Computed properties of HfNb2Ge (Cmcm)

The starting structure is a calculated one from the Alexandria database (agm005779622).

How was it computed?
The geometry is from r2SCAN (our DFT code, 500 eV cutoff) under symmetry constraints. Single-point runs followed with the hybrid HSE06 (our DFT code). Values from PBEsol (our DFT code) and the machine-learned potential PET-OMat-S follow a separate relaxation.

Computing times, on virtual CPUs of a shared AMD EPYC server
Method | k-points | One run
r2SCAN (our DFT code) | 10×9×10 | 2.6 min on 1 CPU
r2SCAN (VASP) | 10×9×10 | not given
PBEsol (our DFT code) | 10×9×10 | 1.9 min on 1 CPU
r2SCAN+SOC (our DFT code) | 10×9×10 | 2.2 min on 4 CPUs
r2SCAN-L (VASP) | 10×9×10 | not given
OFR2 (VASP) | 10×9×10 | not given
HSE06 (our DFT code) | 10×9×10 | 60 s on 16 CPUs
PET-OMat-S | n/a | under 1 s on 1 CPU
One run is the wall time to compute the 8-atom cell from scratch, at fixed geometry with those k-points, plus any analysis of its bands, orbitals and charges, which differs between methods.

HSE06 tends to make a metal's bands too wide and its moments too large, so a GGA is often nearer to measurement. The density of states is a broadened average over interpolated bands, and can be 20% or more from the value at the Fermi level itself.

What does the calculation predict?
Property | Method and value
Formation energy (eV/atom) | r2SCAN gives −0.490, PBEsol gives −0.481, PET-OMat-S gives −0.430
Volume per atom (Å³) | r2SCAN gives 18.24, PBEsol gives 17.80, PET-OMat-S gives 18.52
Bulk modulus (GPa) | PBEsol gives 167, PET-OMat-S gives 154
Density of states at E_F (states/eV per atom) | r2SCAN gives 0.57, HSE06 gives 0.50, PBEsol gives 0.58
Shear modulus (GPa) | PBEsol gives 64, PET-OMat-S gives 55
Debye temperature from elasticity (K) | PBEsol gives 321, PET-OMat-S gives 299

It has no band gap in r2SCAN, and the states at the Fermi level are mainly Nb d and Hf d. It has none in HSE06 either.

What is known of its stability?
At 0 K, PBEsol finds no imaginary vibration at the zone centre.

Where are the atoms?
The crystal is orthorhombic (Cmcm). Its primitive cell in POSCAR format:
HfNb2Ge
1.0
3.6417 0 0
0 0 4.0494
1.8208 -9.8963 0
Ge Nb Hf
2 4 2
Direct
0.3359 0.75 0.3283
0.6641 0.25 0.6717
0.5659 0.75 0.8682
0.4341 0.25 0.1318
0.9405 0.75 0.1191
0.0595 0.25 0.8809
0.1958 0.75 0.6083
0.8042 0.25 0.3917